Relaxed structures from a DFT study of Na on In's site in InAs (F-43m)

They can include metastable forms and reference structures, such as a clean host or a free molecule. Learned potentials proposed many of the starting structures, and made any amorphous part.

A periodic cell (As27In26Na, charge -2), relaxed in r2SCAN+rVV10:
54
Lattice="9.1235 0 -9.1235 0 9.1235 -9.1235 9.1235 9.1235 0" pbc="T T T"
In 12.066 12.074 -18.221
In 15.181 15.195 -18.151
As 10.461 10.508 -16.912
As 13.613 13.61 -16.758
As 16.652 16.673 -16.631
In 12.056 9.197 -15.318
In 9.153 12.077 -15.306
In 15.17 12.154 -15.207
In 12.15 15.165 -15.214
In 18.191 15.202 -15.19
In 15.194 18.209 -15.181
As 10.639 7.604 -13.707
As 13.633 10.597 -13.737
As 7.587 10.657 -13.689
As 10.604 13.616 -13.748
As 16.715 13.648 -13.687
As 13.665 16.698 -13.699
In 9.117 9.126 -12.183
In 12.161 12.156 -12.203
In 9.217 15.204 -12.174
In 15.194 15.183 -12.178
In 12.186 18.208 -12.166
In 12.184 6.143 -12.147
In 15.23 9.242 -12.139
In 6.112 12.208 -12.139
In 18.211 12.171 -12.141
As 10.66 4.576 -10.661
As 7.594 7.593 -10.656
As 4.563 10.658 -10.66
As 13.683 13.649 -10.658
As 10.733 16.685 -10.696
As 13.731 7.629 -10.624
As 10.642 10.642 -10.642
As 16.749 10.693 -10.621
As 7.622 13.736 -10.621
In 15.228 12.172 -9.161
In 12.184 15.201 -9.177
In 9.123 6.072 -9.126
In 6.069 9.126 -9.13
In 12.191 9.142 -9.108
In 9.134 12.189 -9.113
As 7.588 4.575 -7.589
As 4.545 7.605 -7.607
As 10.645 7.608 -7.602
As 7.607 10.641 -7.603
As 13.708 10.666 -7.582
As 10.655 13.715 -7.592
In 3.054 3.07 -6.07
In 6.105 6.143 -6.062
In 9.142 9.143 -6.053
As 4.579 4.599 -4.547
As 7.625 7.631 -4.512
As 10.668 10.666 -4.536
Na 8.923 8.826 -0.181

A periodic cell (As27In26Na), relaxed in r2SCAN+rVV10:
54
Lattice="9.1235 0 -9.1235 0 9.1235 -9.1235 9.1235 9.1235 0" pbc="T T T"
As 10.422 10.44 -16.949
As 13.592 13.614 -16.726
As 16.452 16.574 -16.446
In 12.073 9.24 -15.298
In 9.177 12.088 -15.332
In 15.173 12.185 -15.182
In 9.078 6.081 -15.093
As 10.646 13.613 -13.775
As 10.645 7.643 -13.685
As 13.675 10.598 -13.694
As 7.62 10.718 -13.653
As 13.685 16.729 -13.683
As 16.715 13.613 -13.601
In 12.163 6.138 -12.156
In 9.126 9.159 -12.159
In 12.191 12.185 -12.195
In 6.096 6.107 -12.148
In 15.283 9.25 -12.086
In 9.072 2.978 -12.045
As 10.929 16.572 -10.914
As 10.648 4.572 -10.651
As 13.77 13.612 -10.65
As 7.612 7.628 -10.635
As 13.687 7.648 -10.642
As 4.594 10.721 -10.624
As 10.645 10.691 -10.642
As 7.63 13.793 -10.618
As 16.925 10.465 -10.442
In 6.204 2.981 -9.167
In 3.154 6.08 -9.16
Na 9.094 17.501 -9.153
In 12.033 2.968 -9.074
In 9.127 6.087 -9.121
In 15.1 6.082 -9.076
In 6.088 9.158 -9.121
In 12.166 9.163 -9.117
In 9.127 12.224 -9.119
As 7.603 4.572 -7.595
As 4.566 7.644 -7.598
As 10.636 7.632 -7.609
As 7.605 10.69 -7.6
As 13.661 10.72 -7.612
As 10.623 13.792 -7.622
In 3.019 3.149 -6.102
In 6.095 6.137 -6.081
In 12.152 6.107 -6.094
In 9.129 9.162 -6.078
In 6.037 0.156 -6.028
As 4.565 4.614 -4.558
As 7.607 7.646 -4.555
As 10.635 10.719 -4.583
In 3.097 0.157 -3.083
In 9.177 6.082 -3.144
In 6.112 3.15 -3.013

A periodic cell (As27In26Na, atomic moments summing to 1.1 μB), relaxed in r2SCAN+rVV10:
54
Lattice="9.1235 0 -9.1235 0 9.1235 -9.1235 9.1235 9.1235 0" pbc="T T T"
As 10.46 10.51 -16.914
As 13.619 13.624 -16.726
As 16.478 16.546 -16.475
In 12.082 9.249 -15.288
In 15.194 12.174 -15.196
In 9.132 6.075 -15.106
As 10.642 13.624 -13.752
As 10.656 7.659 -13.683
As 13.675 10.634 -13.692
As 7.612 10.703 -13.665
As 13.686 16.713 -13.685
As 16.721 13.635 -13.63
In 12.174 6.144 -12.162
In 9.115 9.152 -12.161
In 12.172 12.176 -12.176
In 9.116 3.011 -12.075
In 6.097 6.09 -12.148
In 15.267 9.248 -12.099
As 10.906 16.533 -10.899
As 10.66 4.598 -10.65
As 7.608 7.62 -10.639
As 13.691 7.66 -10.645
As 4.585 10.702 -10.633
As 10.64 10.674 -10.639
As 13.737 13.636 -10.646
As 7.619 13.753 -10.625
As 16.866 10.563 -10.499
Na 9.088 17.598 -9.17
In 6.168 3.013 -9.123
In 12.064 2.986 -9.101
In 3.141 6.074 -9.102
In 9.126 6.091 -9.121
In 15.108 6.066 -9.118
In 6.089 9.151 -9.13
In 12.165 9.155 -9.111
In 9.128 12.203 -9.119
As 7.598 4.599 -7.584
As 10.643 7.622 -7.604
As 4.568 7.66 -7.586
As 7.61 10.673 -7.604
As 13.668 10.702 -7.603
As 10.632 13.751 -7.609
In 9.15 2.983 -6.187
In 3.035 3.119 -6.084
In 6.087 6.143 -6.068
In 12.153 6.086 -6.094
In 9.138 9.153 -6.08
In 6.029 0.106 -6.019
As 4.565 4.614 -4.557
As 7.602 7.661 -4.551
As 10.641 10.701 -4.573
In 3.107 0.106 -3.094
In 9.127 6.061 -3.139
In 6.098 3.12 -3.027

A periodic cell (As27In26Na, charge -1, atomic moments summing to 0.6 μB), relaxed in r2SCAN+rVV10:
54
Lattice="9.1235 0 -9.1235 0 9.1235 -9.1235 9.1235 9.1235 0" pbc="T T T"
In 12.062 12.103 -18.198
As 10.473 10.498 -16.898
As 13.615 13.627 -16.731
As 16.529 16.594 -16.526
In 12.092 9.236 -15.279
In 9.176 12.105 -15.308
In 15.185 12.181 -15.186
In 9.088 6.077 -15.126
As 10.639 13.63 -13.753
As 10.647 7.64 -13.693
As 13.678 10.618 -13.69
As 7.611 10.7 -13.673
As 13.684 16.738 -13.687
As 16.724 13.636 -13.624
In 6.086 6.096 -12.16
In 12.165 6.138 -12.155
In 9.121 9.15 -12.167
In 12.182 12.182 -12.184
In 9.076 2.999 -12.071
In 15.272 9.246 -12.097
As 10.847 16.594 -10.838
As 10.654 4.577 -10.651
As 7.607 7.621 -10.64
As 13.699 7.644 -10.641
As 4.575 10.698 -10.633
As 10.645 10.676 -10.642
As 13.746 13.635 -10.645
As 7.615 13.755 -10.629
As 16.877 10.533 -10.491
In 6.176 3 -9.166
In 3.121 6.076 -9.155
Na 9.093 17.693 -9.153
In 9.126 6.081 -9.121
In 15.128 6.071 -9.082
In 6.082 9.15 -9.124
In 12.173 9.152 -9.114
In 9.128 12.21 -9.118
As 7.597 4.578 -7.59
As 4.556 7.64 -7.598
As 10.641 7.623 -7.605
As 7.606 10.677 -7.6
As 13.678 10.702 -7.608
As 10.636 13.757 -7.609
In 3.031 3.112 -6.09
In 6.093 6.139 -6.078
In 12.162 6.092 -6.086
In 9.133 9.152 -6.072
In 6.056 0.087 -6.049
As 4.564 4.611 -4.558
As 10.639 10.701 -4.566
As 7.607 7.644 -4.544
In 3.075 0.087 -3.067
In 9.166 6.073 -3.114
In 6.098 3.113 -3.025

A periodic cell (As27In26Na), relaxed in r2SCAN+rVV10:
54
Lattice="9.1235 0 -9.1235 0 9.1235 -9.1235 9.1235 9.1235 0" pbc="T T T"
As 10.445 10.418 -16.967
As 13.619 13.614 -16.737
As 16.486 16.646 -16.487
In 9.167 12.041 -15.36
In 12.077 9.226 -15.312
In 15.173 12.161 -15.19
In 9.06 6.106 -15.122
As 10.64 13.562 -13.798
As 10.645 7.644 -13.697
As 13.684 10.57 -13.708
As 7.602 10.705 -13.665
As 13.655 16.693 -13.666
As 16.717 13.618 -13.636
In 12.159 6.143 -12.16
In 9.119 9.153 -12.172
In 12.196 12.15 -12.21
In 6.096 6.074 -12.147
In 15.29 9.232 -12.098
In 18.183 12.109 -12.062
As 11.012 16.508 -11.015
As 10.652 4.558 -10.662
As 13.777 13.568 -10.654
As 7.612 7.612 -10.645
As 13.693 7.647 -10.65
As 4.607 10.735 -10.625
As 10.641 10.679 -10.649
As 7.638 13.809 -10.625
As 16.936 10.449 -10.474
In 3.182 6.062 -9.178
In 15.338 12.057 -9.174
Na 9.163 17.434 -9.247
In 12.042 2.97 -9.071
In 9.126 6.064 -9.133
In 15.118 6.105 -9.065
In 6.098 9.152 -9.133
In 12.166 9.156 -9.124
In 9.135 12.229 -9.134
As 7.603 4.543 -7.609
As 4.574 7.637 -7.612
As 10.638 7.613 -7.62
As 7.616 10.689 -7.615
As 13.659 10.709 -7.607
As 10.623 13.809 -7.637
In 3.022 3.165 -6.118
In 6.106 6.125 -6.101
In 12.14 6.069 -6.107
In 9.136 9.153 -6.096
In 6.002 0.123 -6.009
As 4.566 4.628 -4.566
As 7.614 7.639 -4.572
As 10.627 10.736 -4.605
In 9.182 6.054 -3.189
In 3.099 0.203 -3.096
In 6.12 3.164 -3.022

A periodic cell (As27In26Na), relaxed in r2SCAN+rVV10:
54
Lattice="9.1235 0 -9.1235 0 9.1235 -9.1235 9.1235 9.1235 0" pbc="T T T"
As 10.406 10.446 -16.917
As 13.557 13.579 -16.739
As 16.371 16.422 -16.362
In 12.063 9.237 -15.297
In 15.165 12.185 -15.188
In 9.123 6.038 -15.079
As 10.648 7.635 -13.678
As 13.649 10.614 -13.704
As 7.626 10.706 -13.664
As 10.624 13.651 -13.745
As 13.69 16.721 -13.711
As 16.716 13.594 -13.596
In 6.089 6.1 -12.164
In 9.116 9.146 -12.157
In 12.164 12.188 -12.195
In 9.086 2.977 -12.052
In 12.17 6.132 -12.148
In 15.255 9.266 -12.105
As 10.776 16.708 -10.763
As 13.704 13.665 -10.661
As 10.642 4.576 -10.647
As 7.592 7.624 -10.638
As 13.693 7.648 -10.638
As 4.569 10.695 -10.648
As 10.635 10.679 -10.64
As 7.62 13.763 -10.626
As 16.847 10.531 -10.475
In 6.154 3.051 -9.188
In 3.083 6.124 -9.168
In 12.01 2.936 -9.092
In 15.073 6.029 -9.104
In 9.113 6.095 -9.12
In 6.066 9.161 -9.121
In 12.161 9.157 -9.116
In 9.116 12.214 -9.111
Na 8.859 17.631 -9.063
As 7.583 4.589 -7.589
As 4.548 7.64 -7.595
As 10.626 7.635 -7.605
As 7.593 10.68 -7.599
As 13.674 10.714 -7.632
As 10.638 13.754 -7.614
In 9.173 2.998 -6.195
In 6.058 0.147 -6.057
In 3.036 3.115 -6.091
In 12.143 6.095 -6.104
In 6.087 6.157 -6.066
In 9.121 9.17 -6.066
As 4.565 4.608 -4.557
As 10.651 10.696 -4.564
As 7.602 7.656 -4.534
In 3.082 0.075 -3.076
In 9.184 6.124 -3.084
In 6.101 3.122 -3.022

A periodic cell (As27In26Na, charge -1, atomic moments summing to 0.6 μB), relaxed in r2SCAN+rVV10:
54
Lattice="9.1235 0 -9.1235 0 9.1235 -9.1235 9.1235 9.1235 0" pbc="T T T"
As 10.408 10.436 -16.959
As 13.583 13.588 -16.756
As 16.517 16.576 -16.513
In 12.05 9.214 -15.321
In 15.164 12.159 -15.207
In 9.091 6.063 -15.133
As 10.618 13.595 -13.782
As 10.642 7.623 -13.695
As 13.646 10.594 -13.726
As 7.601 10.685 -13.673
As 16.701 13.626 -13.653
As 13.664 16.715 -13.707
In 12.177 6.141 -12.152
In 9.112 9.132 -12.172
In 12.165 12.159 -12.207
In 9.185 15.178 -12.245
In 15.194 15.207 -12.176
In 15.255 9.257 -12.115
In 18.196 12.143 -12.099
As 10.845 16.595 -10.833
As 10.65 4.578 -10.663
As 7.593 7.602 -10.653
As 13.716 13.628 -10.669
As 13.711 7.642 -10.634
As 4.574 10.683 -10.645
As 10.639 10.656 -10.647
As 7.627 13.751 -10.622
As 16.845 10.58 -10.523
Na 8.942 17.648 -9.284
In 3.113 6.068 -9.159
In 15.272 12.146 -9.174
In 12.021 2.936 -9.101
In 15.118 6.046 -9.072
In 9.118 6.075 -9.128
In 6.075 9.132 -9.13
In 12.173 9.144 -9.114
In 9.13 12.19 -9.117
As 7.586 4.579 -7.594
As 4.554 7.622 -7.601
As 10.636 7.613 -7.611
As 7.602 10.656 -7.606
As 13.676 10.7 -7.611
As 10.638 13.743 -7.612
In 9.15 2.941 -6.22
In 3.038 3.109 -6.086
In 6.098 6.142 -6.064
In 12.145 6.059 -6.104
In 9.136 9.145 -6.072
In 6.04 0.078 -6.048
As 4.571 4.606 -4.552
As 10.64 10.699 -4.568
As 7.616 7.643 -4.532
In 3.075 0.073 -3.08
In 6.105 3.111 -3.016

A periodic cell (As27In26Na, charge -2), relaxed in r2SCAN+rVV10:
54
Lattice="9.1235 0 -9.1235 0 9.1235 -9.1235 9.1235 9.1235 0" pbc="T T T"
In 12.083 12.109 -18.209
In 15.173 15.198 -18.167
As 10.517 10.573 -16.837
As 13.625 13.628 -16.741
As 16.628 16.66 -16.628
In 12.078 9.204 -15.277
In 9.146 12.113 -15.272
In 15.168 12.156 -15.194
In 12.144 15.174 -15.204
In 18.17 15.193 -15.184
In 15.17 18.204 -15.186
As 10.62 7.606 -13.712
As 13.651 10.602 -13.7
As 7.569 10.655 -13.701
As 10.605 13.635 -13.719
As 16.713 13.635 -13.66
As 13.653 16.702 -13.68
In 12.154 6.123 -12.163
In 9.096 9.126 -12.189
In 12.157 12.157 -12.185
In 9.18 15.204 -12.168
In 15.184 15.179 -12.17
In 12.147 18.2 -12.162
In 15.232 9.209 -12.123
In 18.193 12.126 -12.122
As 10.641 4.56 -10.664
As 7.58 7.595 -10.652
As 4.531 10.655 -10.664
As 10.683 16.688 -10.691
As 13.699 7.607 -10.636
As 10.623 10.637 -10.647
As 16.769 10.621 -10.584
As 13.683 13.644 -10.641
As 7.587 13.72 -10.635
In 15.23 12.134 -9.169
In 12.154 15.203 -9.187
In 9.107 6.062 -9.129
In 6.04 9.125 -9.136
In 12.166 9.125 -9.12
In 9.104 12.18 -9.124
Na 9.024 17.997 -9.147
As 7.57 4.562 -7.596
As 4.517 7.605 -7.612
As 10.628 7.594 -7.604
As 7.582 10.635 -7.606
As 13.681 10.65 -7.594
As 10.621 13.711 -7.606
In 6.071 6.123 -6.083
In 9.111 9.124 -6.065
In 12.139 12.177 -6.094
As 4.543 4.579 -4.568
As 10.64 10.648 -4.551
As 7.594 7.607 -4.532
In 6.077 3.068 -3.032

A periodic cell (As27In26Na, charge -2), relaxed in r2SCAN+rVV10:
54
Lattice="9.1235 0 -9.1235 0 9.1235 -9.1235 9.1235 9.1235 0" pbc="T T T"
In 12.133 12.145 -18.185
In 15.227 15.232 -18.181
As 10.601 10.621 -16.771
As 13.68 13.674 -16.739
As 16.713 16.734 -16.703
In 12.127 9.198 -15.238
In 9.175 12.136 -15.24
In 15.196 12.171 -15.192
In 12.17 15.192 -15.201
In 18.186 15.228 -15.213
In 15.21 18.199 -15.212
As 10.645 7.604 -13.707
As 13.682 10.623 -13.687
As 7.593 10.65 -13.705
As 10.632 13.665 -13.702
As 16.737 13.672 -13.676
As 13.683 16.72 -13.685
In 12.16 6.105 -12.153
In 9.122 9.13 -12.184
In 6.094 12.172 -12.153
In 12.176 12.171 -12.176
In 9.201 15.222 -12.15
In 15.204 15.194 -12.168
In 12.165 18.204 -12.152
In 15.24 9.197 -12.131
In 18.194 12.141 -12.134
As 10.649 4.546 -10.652
As 10.668 16.731 -10.662
As 7.601 7.602 -10.644
As 13.71 7.605 -10.643
As 10.641 10.645 -10.644
As 16.756 10.636 -10.609
As 4.544 10.657 -10.646
As 7.606 13.716 -10.646
As 13.689 13.676 -10.636
In 15.229 12.146 -9.178
In 12.156 15.232 -9.181
In 9.124 6.064 -9.123
In 6.062 9.129 -9.122
In 12.182 9.129 -9.119
In 9.125 12.193 -9.119
Na 9.118 18.185 -9.133
As 7.593 4.546 -7.599
As 4.539 7.606 -7.597
As 10.641 7.6 -7.602
As 7.604 10.643 -7.601
As 13.7 10.652 -7.596
As 10.645 13.717 -7.601
In 6.094 6.104 -6.085
In 9.126 9.126 -6.055
In 12.155 12.173 -6.088
As 4.562 4.571 -4.561
As 7.605 7.6 -4.53
As 10.651 10.65 -4.542

A periodic cell (As64In63Na, charge -2), relaxed in r2SCAN+rVV10:
128
Lattice="-12.1647 0 12.1647 0 12.1647 12.1647 -12.1647 12.1647 0" pbc="T T T"
In -6.07 3.037 3.033
As -10.651 10.646 4.528
As -13.694 13.689 4.534
As -4.563 4.569 4.562
As -7.607 7.612 4.559
In -12.174 12.164 6.048
In -9.133 3.037 6.096
In -3.036 3.034 6.068
In -6.085 6.092 6.081
In -0.007 6.075 6.075
In -9.143 9.14 6.064
In -6.089 12.161 6.077
As -7.603 4.569 7.603
As -10.642 7.603 7.597
As -4.561 7.611 7.604
As -13.688 10.644 7.593
As -7.607 10.636 7.6
As -16.732 13.691 7.598
As -10.653 13.68 7.591
As -13.698 16.729 7.602
In -6.097 3.034 9.13
In -9.137 6.076 9.132
In -3.031 6.105 9.135
In -12.171 9.117 9.116
In -6.068 9.142 9.136
In -15.215 12.163 9.115
In -9.121 12.17 9.116
In -12.164 15.212 9.116
As -10.642 4.538 10.639
As -13.685 7.594 10.646
As -7.603 7.605 10.635
As -16.737 10.645 10.643
As -10.644 10.641 10.64
As -4.534 10.646 10.648
As -19.796 13.69 10.637
As -13.689 13.687 10.64
As -7.597 13.682 10.648
As -16.728 16.729 10.632
As -10.649 16.734 10.646
As -13.685 19.801 10.645
Na -12.18 24.275 12.148
In -12.168 6.048 12.162
In -6.091 6.075 12.158
In -15.214 9.118 12.16
In -9.121 9.118 12.168
In -18.282 12.164 12.157
In -12.165 12.165 12.165
In -6.055 12.166 12.168
In -21.313 15.184 12.222
In -15.214 15.212 12.166
In -9.117 15.216 12.163
In -6.082 18.242 12.162
In -12.167 18.276 12.163
In -15.2 21.297 12.23
As -13.692 4.538 13.689
As -16.733 7.603 13.689
As -10.651 7.593 13.68
As -19.802 10.646 13.679
As -13.69 10.641 13.687
As -7.598 10.647 13.685
As -22.826 13.687 13.669
As -16.739 13.68 13.678
As -10.642 13.69 13.689
As -4.54 13.689 13.691
As -19.763 16.731 13.677
As -13.685 16.733 13.682
As -7.604 16.733 13.696
As -16.75 19.744 13.681
As -10.648 19.8 13.681
As -13.724 22.789 13.717
In -15.198 6.076 15.194
In -18.266 9.141 15.189
In -12.162 9.119 15.21
In -21.321 12.231 15.173
In -15.213 12.17 15.21
In -9.117 12.166 15.215
In -24.274 15.184 15.181
In -18.26 15.201 15.206
In -12.167 15.216 15.214
In -21.292 18.236 15.203
In -15.217 18.248 15.207
In -9.138 18.272 15.193
In -18.248 21.276 15.205
In -12.234 21.298 15.194
In -15.208 24.271 15.202
As -13.695 7.605 16.728
As -16.73 10.636 16.724
As -10.646 10.647 16.733
As -19.765 13.673 16.731
As -13.682 13.682 16.735
As -7.6 13.696 16.731
As -22.819 16.731 16.731
As -16.73 16.716 16.724
As -10.635 16.733 16.727
As -13.689 19.746 16.741
As -19.773 19.758 16.723
As -16.748 22.8 16.741
In -6.085 12.161 18.245
In -21.29 15.202 18.235
In -18.252 18.236 18.244
In -12.169 18.242 18.249
In -21.29 21.276 18.248
In -15.213 21.277 18.242
In -15.195 9.142 18.262
In -12.163 12.166 18.277
In -15.215 15.201 18.256
As -22.814 19.745 19.746
As -19.753 22.8 19.747
As -13.683 10.647 19.797
As -16.741 13.671 19.755
As -10.64 13.689 19.791
As -19.771 16.715 19.765
As -13.685 16.732 19.757
As -16.729 19.757 19.767
In -15.185 12.228 21.312
In -18.24 15.201 21.281
In -12.222 15.189 21.303
In -21.288 18.249 21.278
In -15.209 18.235 21.287
In -24.266 21.298 21.295
In -18.253 21.277 21.283
In -21.291 24.272 21.287
As -13.692 13.705 22.804
As -16.74 16.732 22.811
As -19.754 19.746 22.806
As -22.776 22.788 22.77
In -15.193 15.19 24.273
In -21.301 21.298 24.261

A periodic cell (As64In63Na), relaxed in r2SCAN+rVV10:
128
Lattice="-12.1647 0 12.1647 0 12.1647 12.1647 -12.1647 12.1647 0" pbc="T T T"
In -9.126 6.089 3.04
In -3.06 0.014 3.057
As -10.639 10.641 4.542
As -13.674 13.692 4.548
As -4.561 4.556 4.559
As -7.604 7.601 4.562
In -6.083 0.012 6.082
In -3.035 3.036 6.071
In -6.085 6.08 6.081
In -15.205 9.121 6.087
In -9.14 9.126 6.075
In -6.083 12.136 6.082
In -12.168 12.155 6.061
In -12.167 18.213 6.054
As -7.606 4.556 7.604
As -10.646 7.589 7.605
As -4.564 7.599 7.601
As -13.684 10.64 7.604
As -7.613 10.625 7.609
As -16.728 13.684 7.602
As -10.649 13.675 7.594
As -13.691 16.718 7.6
In -9.109 0.013 9.104
In -6.094 3.036 9.131
In -9.139 6.068 9.136
In -3.042 6.087 9.123
In -18.244 9.122 9.126
In -12.168 9.113 9.124
In -6.078 9.126 9.135
In -15.209 12.163 9.12
In -9.126 12.167 9.122
In -12.162 15.204 9.117
As -10.644 4.524 10.643
As -13.681 7.586 10.649
As -7.607 7.589 10.644
As -16.726 10.64 10.646
As -10.647 10.636 10.645
As -4.545 10.641 10.635
As -13.687 13.683 10.642
As -7.598 13.676 10.645
As -16.729 16.718 10.639
As -10.643 16.724 10.642
As -13.689 19.771 10.64
As -19.782 13.691 10.656
In -12.166 6.044 12.164
In -15.206 9.114 12.162
In -9.127 9.114 12.166
In -18.269 12.155 12.162
In -12.166 12.163 12.164
In -6.065 12.155 12.164
In -21.34 15.167 12.232
In -15.213 15.204 12.168
In -9.12 15.204 12.161
In -18.275 18.213 12.163
In -6.056 18.213 12.165
In -12.167 18.256 12.163
In -15.244 21.259 12.19
Na -12.162 24.004 12.168
As -22.88 13.607 13.614
As -13.687 4.524 13.686
As -16.725 7.59 13.684
As -10.651 7.586 13.679
As -19.789 10.642 13.692
As -13.685 10.636 13.683
As -7.605 10.64 13.682
As -16.736 13.675 13.682
As -10.644 13.683 13.687
As -4.552 13.691 13.671
As -19.78 16.702 13.69
As -13.688 16.724 13.686
As -7.603 16.72 13.689
As -16.772 19.716 13.694
As -10.644 19.771 13.687
As -13.826 22.672 13.822
In -15.194 6.069 15.191
In -18.256 9.127 15.191
In -12.163 9.114 15.203
In -6.088 9.121 15.201
In -21.327 12.242 15.169
In -15.207 12.167 15.204
In -9.121 12.164 15.208
In -24.261 15.167 15.155
In -18.258 15.193 15.215
In -12.169 15.205 15.211
In -6.074 15.202 15.196
In -21.29 18.24 15.204
In -15.216 18.241 15.214
In -12.196 21.259 15.241
As -13.686 7.589 16.722
As -16.72 10.625 16.718
As -10.647 10.64 16.724
As -19.758 13.655 16.737
As -13.684 13.676 16.733
As -7.602 13.684 16.727
As -22.805 16.702 16.714
As -16.731 16.707 16.732
As -10.641 16.72 16.727
As -19.769 19.756 16.724
As -16.742 22.795 16.741
As -13.695 19.717 16.771
In -9.128 9.121 18.241
In -21.28 15.193 18.236
In -18.248 18.24 18.247
In -15.195 9.125 18.252
In -12.165 12.155 18.265
In -15.216 15.192 18.259
In -9.133 15.202 18.256
In -12.167 18.212 18.274
As -22.8 19.715 19.721
As -13.694 10.64 19.785
As -16.736 13.652 19.758
As -10.659 13.692 19.778
As -19.762 16.707 19.764
As -13.689 16.701 19.78
As -16.726 19.756 19.769
As -19.753 22.795 19.751
In -24.302 21.258 21.248
In -15.165 12.24 21.328
In -18.236 15.191 21.279
In -12.235 15.164 21.34
In -21.28 18.241 21.279
In -15.206 18.238 21.289
As -22.673 22.673 22.668
As -16.715 16.701 22.806
As -19.724 19.718 22.8
As -13.613 13.604 22.882
In -15.155 15.165 24.261
In -21.255 21.26 24.301

A periodic cell (As27In26Na), relaxed in HSE06:
54
Lattice="9.1235 0 -9.1235 0 9.1235 -9.1235 9.1235 9.1235 0" pbc="T T T"
As 10.451 10.457 -16.92
As 13.608 13.617 -16.725
As 16.45 16.57 -16.445
In 12.083 9.239 -15.288
In 9.183 12.095 -15.327
In 15.174 12.174 -15.181
In 9.086 6.082 -15.097
As 10.648 13.617 -13.762
As 10.651 7.646 -13.687
As 13.677 10.599 -13.692
As 7.622 10.719 -13.658
As 13.684 16.707 -13.684
As 16.715 13.618 -13.615
In 12.158 6.134 -12.151
In 9.127 9.157 -12.162
In 12.19 12.174 -12.193
In 6.105 6.097 -12.139
In 15.275 9.248 -12.093
In 9.066 2.984 -12.05
As 10.927 16.569 -10.919
As 13.756 13.619 -10.651
As 10.647 4.565 -10.648
As 7.615 7.631 -10.631
As 13.69 7.649 -10.648
As 4.591 10.721 -10.621
As 10.644 10.688 -10.64
As 7.626 13.785 -10.62
As 16.9 10.479 -10.469
In 6.198 2.985 -9.176
In 3.149 6.083 -9.154
Na 9.097 17.545 -9.15
In 12.041 2.974 -9.067
In 9.126 6.079 -9.12
In 15.102 6.082 -9.085
In 6.087 9.157 -9.118
In 12.168 9.16 -9.121
In 9.127 12.222 -9.119
As 7.602 4.564 -7.596
As 4.564 7.645 -7.593
As 10.634 7.634 -7.613
As 7.607 10.689 -7.601
As 13.664 10.721 -7.617
As 10.627 13.783 -7.618
In 3.025 3.142 -6.096
In 6.1 6.134 -6.085
In 12.143 6.096 -6.104
In 9.126 9.159 -6.077
In 6.034 0.157 -6.027
As 4.565 4.622 -4.559
As 7.602 7.649 -4.551
As 10.629 10.719 -4.58
In 3.098 0.159 -3.086
In 9.167 6.081 -3.143
In 6.106 3.144 -3.018

A periodic cell (As27In26Na, charge -1, net moment 1 μB), relaxed in HSE06:
54
Lattice="9.1235 0 -9.1235 0 9.1235 -9.1235 9.1235 9.1235 0" pbc="T T T"
In 12.069 12.109 -18.191
As 10.49 10.518 -16.88
As 13.627 13.635 -16.73
As 16.529 16.59 -16.526
In 12.095 9.24 -15.276
In 9.181 12.11 -15.3
In 15.184 12.176 -15.186
In 9.095 6.076 -15.128
As 10.652 7.642 -13.695
As 13.68 10.616 -13.69
As 7.614 10.7 -13.677
As 10.64 13.636 -13.741
As 13.684 16.722 -13.686
As 16.724 13.642 -13.635
In 6.092 6.089 -12.154
In 12.158 6.132 -12.15
In 9.122 9.149 -12.169
In 12.184 12.176 -12.186
In 15.268 9.247 -12.099
In 18.193 12.126 -12.077
As 10.846 16.59 -10.838
As 10.65 4.567 -10.647
As 7.609 7.622 -10.638
As 13.701 7.644 -10.647
As 4.57 10.699 -10.632
As 10.645 10.674 -10.642
As 13.735 13.642 -10.645
As 7.614 13.75 -10.633
As 16.861 10.549 -10.507
In 15.293 12.126 -9.175
Na 9.096 17.73 -9.15
In 3.12 6.076 -9.146
In 9.126 6.078 -9.121
In 15.131 6.071 -9.09
In 6.079 9.149 -9.123
In 12.175 9.151 -9.117
In 9.127 12.205 -9.119
As 7.6 4.568 -7.595
As 4.554 7.642 -7.592
As 10.641 7.625 -7.606
As 7.605 10.673 -7.599
As 13.681 10.702 -7.61
As 10.638 13.75 -7.608
In 3.036 3.106 -6.086
In 6.098 6.132 -6.085
In 12.155 6.084 -6.091
In 9.131 9.15 -6.07
In 6.052 0.087 -6.047
As 4.565 4.614 -4.557
As 10.637 10.701 -4.563
As 7.6 7.645 -4.542
In 3.077 0.086 -3.07
In 9.158 6.072 -3.114
In 6.095 3.105 -3.028

A periodic cell (As27In26Na, charge -2), relaxed in HSE06:
54
Lattice="9.1235 0 -9.1235 0 9.1235 -9.1235 9.1235 9.1235 0" pbc="T T T"
In 12.109 12.119 -18.203
In 15.197 15.204 -18.186
As 10.572 10.599 -16.799
As 13.651 13.65 -16.748
As 16.663 16.679 -16.67
In 12.104 9.193 -15.265
In 9.167 12.119 -15.26
In 15.182 12.163 -15.203
In 12.162 15.18 -15.208
In 18.183 15.208 -15.21
In 15.2 18.196 -15.21
As 10.636 7.602 -13.713
As 7.587 10.648 -13.707
As 13.661 10.617 -13.708
As 10.622 13.651 -13.718
As 16.725 13.662 -13.682
As 13.676 16.716 -13.693
In 12.156 6.108 -12.159
In 9.114 9.125 -12.19
In 6.089 12.17 -12.157
In 12.166 12.162 -12.188
In 9.186 15.207 -12.171
In 15.193 15.183 -12.177
In 12.16 18.199 -12.168
In 15.222 9.2 -12.146
In 18.192 12.144 -12.142
As 10.644 4.552 -10.657
As 7.593 7.598 -10.654
As 4.541 10.649 -10.658
As 10.701 16.682 -10.704
As 13.706 7.607 -10.644
As 10.637 10.641 -10.648
As 16.727 10.659 -10.641
As 7.601 13.712 -10.647
As 13.686 13.662 -10.644
In 15.226 12.146 -9.176
In 12.161 15.21 -9.186
Na 9.046 18.077 -9.195
In 9.118 6.067 -9.128
In 6.059 9.125 -9.132
In 12.183 9.129 -9.121
In 9.122 12.187 -9.124
As 7.59 4.552 -7.602
As 4.535 7.603 -7.609
As 10.641 7.602 -7.605
As 7.599 10.641 -7.607
As 13.698 10.654 -7.596
As 10.644 13.71 -7.604
In 3.035 3.052 -6.087
In 6.089 6.109 -6.088
In 9.126 9.128 -6.062
As 4.562 4.577 -4.56
As 7.602 7.608 -4.538
As 10.65 10.654 -4.547
